Relaxed structures: ZnSnO3

In ZnSnO3, one Zn atom in 8 was replaced by Ga or Cd. All runs used one cell of 40 atoms, in which the atoms and the lattice relaxed.

Ga substituting for Zn in ZnSnO3 (R-3), 1 in 8, relaxed in PBEsol (VASP):
{"group": "R3", "cell": {"a": 10.657, "c": 14.034}, "sites": [["Ga", "3a", 0, 0, 0.3573], ["O", "9b", 0.0017, 0.1465, 0.2519], ["O", "9b", 0.0036, 0.6526, 0.2478], ["O", "9b", 0.0148, 0.1853, 0.5837], ["O", "9b", 0.0177, 0.3343, 0.086], ["O", "9b", 0.0189, 0.8341, 0.0842], ["O", "9b", 0.1535, 0.149, 0.7507], ["O", "9b", 0.1705, 0.4855, 0.5825], ["O", "9b", 0.1724, 0.6794, 0.084], ["Sn", "3a", 0, 0, 0.143], ["Sn", "3a", 0, 0, 0.8504], ["Sn", "9b", 0.0004, 0.4993, 0.8529], ["Sn", "9b", 0.0007, 0.4996, 0.1487], ["Zn", "3a", 0, 0, 0.6352], ["Zn", "9b", 0.0022, 0.5008, 0.3644], ["Zn", "9b", 0.0037, 0.5019, 0.6348]]}

Cd substituting for Zn in ZnSnO3 (R-3), 1 in 8, relaxed in PBEsol (VASP):
{"group": "R3", "cell": {"a": 10.686, "c": 14.137}, "sites": [["Cd", "3a", 0, 0, 0.3679], ["O", "9b", 0.0038, 0.6523, 0.25], ["O", "9b", 0.0132, 0.182, 0.5797], ["O", "9b", 0.017, 0.8377, 0.084], ["O", "9b", 0.018, 0.3389, 0.0842], ["O", "9b", 0.1486, 0.6809, 0.0843], ["O", "9b", 0.1506, 0.1488, 0.7525], ["O", "9b", 0.1543, 0.0007, 0.2444], ["O", "9b", 0.1711, 0.4865, 0.583], ["Sn", "3a", 0, 0, 0.1475], ["Sn", "3a", 0, 0, 0.8512], ["Sn", "9b", 0.0011, 0.5011, 0.8505], ["Sn", "9b", 0.168, 0.3361, 0.4845], ["Zn", "3a", 0, 0, 0.6362], ["Zn", "9b", 0.0001, 0.5, 0.367], ["Zn", "9b", 0.0032, 0.503, 0.635]]}
